Relaxed structures: RuAl

Superlattices of RuAl and CoAl were built with (001) interfaces. Each has n planes of Ru and then n of Co, and n was varied. Each stands free: its atoms and lattice relaxed, so the two kinds of layer share one in-plane lattice. The two pure crystals are given unstrained, in the same structure.

CoRuAl2 (P4/mmm), 1 + 1 superlattice, relaxed in PBE (VASP):
{"group": "P4/mmm", "cell": {"a": 2.944, "c": 5.845}, "sites": [["Al", "2g", 0, 0, 0.2425], ["Co", "1c", 0.5, 0.5, 0], ["Ru", "1d", 0.5, 0.5, 0.5]]}
